Crystal record: Gd2Fe7P4 (Pmn21)

The starting structure is that of Pr2Ni7P4 (Pmn21), with Pr replaced by Gd, and Ni replaced by Fe.

VASP relaxed the atoms and the lattice in PBE+U, with PBE PAW potentials (P, Fe_pv, Gd), a 520 eV cutoff, Gaussian smearing of 0.1 eV, U = 6 eV on Gd f and 7×3×3 k-points along the computed cell's own vectors. The spins are collinear and spin–orbit coupling is left out, so no moment has an orbital part. An atom's moment is the part within a sphere round it, so the atoms' moments needn't add up to the cell's. In a test, such moments on V to Ni lay typically 0.2 to 0.4 μB from measured ordered moments. In a test, a search of spin orders like the one below ended with antiparallel spins for three in four known antiferromagnets, and with parallel ones for seven in eight ferromagnets.

Computing times, on virtual CPUs of a shared server
Method | k-points | Work | Runs | Total CPU time
PBE+U (VASP) | 7×3×3 | 1 cell of 26 atoms, relaxed | 5 | 39 h
A total includes any relaxation, mostly from another method's geometry, and further runs for band edges, spin states, other properties or references, whose cells and meshes can differ.

The PBE+U formation energy is against the pure elements, each relaxed by the same method, and has no fitted corrections. In a test on known compounds, such values lay typically 0.05 eV per atom from measured enthalpies, and over 0.18 in one case of ten. It doesn't show whether the crystal is stable against other compounds.

Net spin moment of the 26-atom cell: PBE+U gives 34.33 μB
Formation energy: PBE+U gives −0.705 eV/atom
Volume: PBE+U gives 13.64 Å³ per atom

In PBE+U the state given has antiparallel spins that don't cancel, and no gap or one of under 0.1 eV. Its spins started with sizes of 3 μB on Fe and 7 μB on Gd. The crystal was first relaxed from a start with the spin of Gd opposed to those of the 3d metals, and one other pattern of signs was then tried at that geometry. The first state is the one given. The other had antiparallel spins that don't cancel, with a net moment of 39.78 μB for this cell, and lay 8 meV per atom of Fe or Gd above it. So small a difference leaves the true order open. The relaxation kept the symmetry of the atoms and their starting spins. Any distortions of under 0.02 Å were then averaged out.

The crystal is orthorhombic (Pmn21). Its 26-atom cell in extended XYZ format, in Å:
26
Lattice="3.7246 0 0 0 9.3097 0 0 0 10.2299" pbc="T T T"
P 0 4.674 7.368
P 1.862 4.636 2.253
P 0 7.639 2.904
P 1.862 1.671 8.019
P 0 1.312 0.911
P 1.862 7.998 6.026
P 0 1.596 4.898
P 1.862 7.714 10.013
Fe 0 5.468 3.212
Fe 1.862 3.842 8.327
Fe 0 3.102 2.427
Fe 1.862 6.208 7.542
Fe 0 2.449 9.306
Fe 1.862 6.86 4.191
Fe 0 8.414 0.84
Fe 1.862 0.896 5.955
Fe 0 8.631 4.903
Fe 1.862 0.679 10.018
Fe 0 2.481 6.954
Fe 1.862 6.828 1.839
Fe 0 6.367 5.854
Fe 1.862 2.942 0.739
Gd 0 5.399 10.221
Gd 1.862 3.91 5.106
Gd 0 8.776 8.038
Gd 1.862 0.533 2.923

Spin moments in μB, in the same order of atoms:
PBE+U: −0.04 −0.04 0.00 0.00 −0.01 −0.01 −0.02 −0.02 0.84 0.84 2.17 2.17 −1.54 −1.54 −0.05 −0.05 0.00 0.00 −0.42 −0.42 2.02 2.02 6.88 6.88 6.88 6.88